Relaxed structures: Zr8C3N5

The amount of O in Zr8C3N5 was varied, by putting it in place of one N atom (site 2 of 5) in cells of 32 and 16 atoms. In each cell the atoms and the lattice relaxed.

O substituting for N (site 2 of 5) in Zr8C3N5 (Cm), 10% O, relaxed in PBEsol:
32
Lattice="-5.3996 1.6269 -0.004 -0.0011 6.5042 -0.0021 1.9558 3.2553 -11.0851" pbc="T T T"
C 1.939 3.262 -11.052
C 1.927 6.5 -11.059
Zr 0.441 4.879 -10.449
Zr 0.468 8.135 -10.39
N -1.01 6.496 -9.666
N -1.005 9.771 -9.683
Zr -2.444 4.835 -9.024
Zr -2.445 8.179 -9.026
O 1.426 4.878 -8.314
N 1.447 8.137 -8.314
Zr -0.053 3.201 -7.598
Zr -0.053 6.561 -7.612
N -1.456 4.892 -6.949
N -1.472 8.121 -6.931
Zr -2.911 3.247 -6.251
Zr -2.876 6.515 -6.198
N -4.378 4.893 -5.591
N -4.389 8.121 -5.595
Zr -0.473 4.877 -4.851
Zr -0.474 8.137 -4.848
C -1.95 3.257 -4.185
C -1.954 6.503 -4.188
Zr -3.43 4.877 -3.466
Zr -3.424 8.134 -3.457
C -4.905 3.254 -2.773
C -4.906 6.506 -2.777
Zr -0.975 3.256 -2.086
Zr -0.979 6.502 -2.095
N -2.46 1.628 -1.364
N -2.467 4.878 -1.374
Zr -3.961 3.257 -0.682
Zr -3.962 6.5 -0.693

O substituting for N (site 2 of 5) in Zr8C3N5 (Cm), 20% O, relaxed in PBEsol:
16
Lattice="0 -3.2502 0 -5.4055 1.6251 -0.0039 1.9576 0 -11.084" pbc="T T T"
C 1.93 0 -11.045
Zr 0.434 -1.625 -10.436
N -1.004 0 -9.688
Zr -2.401 -1.625 -9.032
O 1.434 -1.625 -8.314
Zr -0.103 0 -7.592
N -1.474 -1.625 -6.922
Zr -2.874 0 -6.206
N -4.381 -1.625 -5.603
Zr -0.469 -1.625 -4.852
C -1.952 0 -4.185
Zr -3.428 -1.625 -3.453
C -4.908 0 -2.773
Zr -0.972 0 -2.096
N -2.465 -1.625 -1.365
Zr -3.97 0 -0.683
